Crystal record: TiV2NiSi2 (R-3m)

The starting structure is that of NiSi2 (Fm-3m), with half of the Ni replaced by Ti and half of the Si replaced by V in one ordered arrangement.

How was it computed?
We optimised the atoms and lattice with plane-wave r2SCAN in VASP, keeping the symmetry. We then ran MS1 (VASP) on the result. For comparison we relaxed it with PBEsol (GPAW) and the machine-learned potential PET-OMat-S.

Computing times, on virtual CPUs of a shared Intel Xeon server
Method | k-points | One run
r2SCAN (VASP) | 11×11×11 | not given
r2SCAN (GPAW) | 11×11×11 | 15 min on 8 CPUs
PBEsol (GPAW) | 11×11×11 | 4.2 min on 8 CPUs
MS1 (VASP) | 11×11×11 | not given
PET-OMat-S | n/a | under 1 s on 1 CPU
One run is the wall time to compute the 6-atom cell from scratch, at fixed geometry with those k-points, plus any analysis of its bands, orbitals and charges, which differs between methods.

The properties listed below are for a state with no moment on Ni. MS1 is a meta-GGA “made simple”, with one fitted parameter. The density of states is a broadened average over interpolated bands, and can be 20% or more from the value at the Fermi level itself. The k-mesh alone can make changes of about 3% in the density of states, so its trend here is hardly resolved. A review of the runs doubts the density of states, as the average over energy may be far from the value at the Fermi level itself, and can even change the other way.

What does the calculation predict?
Property | r2SCAN | PBEsol | PET-OMat-S | MS1
Formation energy (eV/atom) | −0.065 | −0.054 | −0.059 | n/a
Volume per atom (Å³) | 15.52 | 15.25 | 15.60 | n/a
Bulk modulus (GPa) | n/a | n/a | 125 | n/a
Density of states at E_F (states/eV per atom) | 0.81 | 1.08 | n/a | 0.74

It has no band gap in r2SCAN, and the states at the Fermi level are mainly V d and Ni d.

What is known of its stability?
At 0 K, PET-OMat-S finds no imaginary vibration in a supercell of 24 atoms.

Where are the atoms?
data_TiV2NiSi2
_symmetry_space_group_name_H-M 'R-3m'
_symmetry_Int_Tables_number 166
_cell_length_a 3.725
_cell_length_b 3.725
_cell_length_c 23.252
_cell_angle_alpha 90
_cell_angle_beta 90
_cell_angle_gamma 120
loop_
_atom_site_label
_atom_site_fract_x
_atom_site_fract_y
_atom_site_fract_z
Si1 0 0 0.1013
Ti1 0 0 0.5
V1 0 0 0.3773
Ni1 0 0 0